Relaxed structures: Au2Ag3

Shear strain was applied to Au2Ag3 between [010] and [100]. The strain is the decrease of the right angle between them, in hundredths of a radian. Indices refer to the conventional cell of the ordered crystal (Immm). On the cubic axes of the simpler crystal in which Ag and Au aren't told apart, [010] is of the type <100> and [100] is of the type <110>. Only the atoms relaxed in the strained cells.

Au2Ag3 (Immm), relaxed in PBEsol (GPAW):
{"group": "Immm", "cell": {"a": 2.859, "b": 4.09, "c": 14.417}, "sites": [["Ag", "2a", 0, 0, 0], ["Ag", "4i", 0, 0, 0.2004], ["Au", "4i", 0, 0, 0.3993]]}

Au2Ag3 (Immm), +1.8% shear strain between [010] and [100], relaxed in r2SCAN (VASP):
{"group": "C2/m", "cell": {"a": 5.006, "b": 14.56, "c": 2.88, "beta": 124.08}, "sites": [["Ag", "2a", 0, 0, 0], ["Ag", "4g", 0, 0.2, 0], ["Au", "4g", 0, 0.3991, 0]]}

Au2Ag3 (Immm), +1.8% shear strain between [010] and [100], relaxed in PBEsol (GPAW):
{"group": "C2/m", "cell": {"a": 4.949, "b": 14.417, "c": 2.859, "beta": 124.26}, "sites": [["Ag", "2a", 0, 0, 0], ["Ag", "4g", 0, 0.2004, 0], ["Au", "4g", 0, 0.3993, 0]]}

Au2Ag3 (Immm), +3.6% shear strain between [010] and [100], relaxed in r2SCAN (VASP):
{"group": "C2/m", "cell": {"a": 4.964, "b": 14.56, "c": 2.88, "beta": 123.38}, "sites": [["Ag", "2a", 0, 0, 0], ["Ag", "4g", 0, 0.2, 0], ["Au", "4g", 0, 0.3992, 0]]}

Au2Ag3 (Immm), +3.6% shear strain between [010] and [100], relaxed in PBEsol (GPAW):
{"group": "C2/m", "cell": {"a": 4.906, "b": 14.417, "c": 2.86, "beta": 123.56}, "sites": [["Ag", "2a", 0, 0, 0], ["Ag", "4g", 0, 0.2004, 0], ["Au", "4g", 0, 0.3993, 0]]}

Au2Ag3 (Immm), +5.4% shear strain between [010] and [100], relaxed in r2SCAN (VASP) (doubtful: two programs disagree under PBEsol):
{"group": "C2/m", "cell": {"a": 4.921, "b": 14.56, "c": 2.881, "beta": 122.68}, "sites": [["Ag", "2a", 0, 0, 0], ["Ag", "4g", 0, 0.2001, 0], ["Au", "4g", 0, 0.3992, 0]]}

Au2Ag3 (Immm), +5.4% shear strain between [010] and [100], relaxed in PBEsol (GPAW) (doubtful: two programs disagree under PBEsol):
{"group": "C2/m", "cell": {"a": 4.864, "b": 14.417, "c": 2.86, "beta": 122.86}, "sites": [["Ag", "2a", 0, 0, 0], ["Ag", "4g", 0, 0.2004, 0], ["Au", "4g", 0, 0.3993, 0]]}
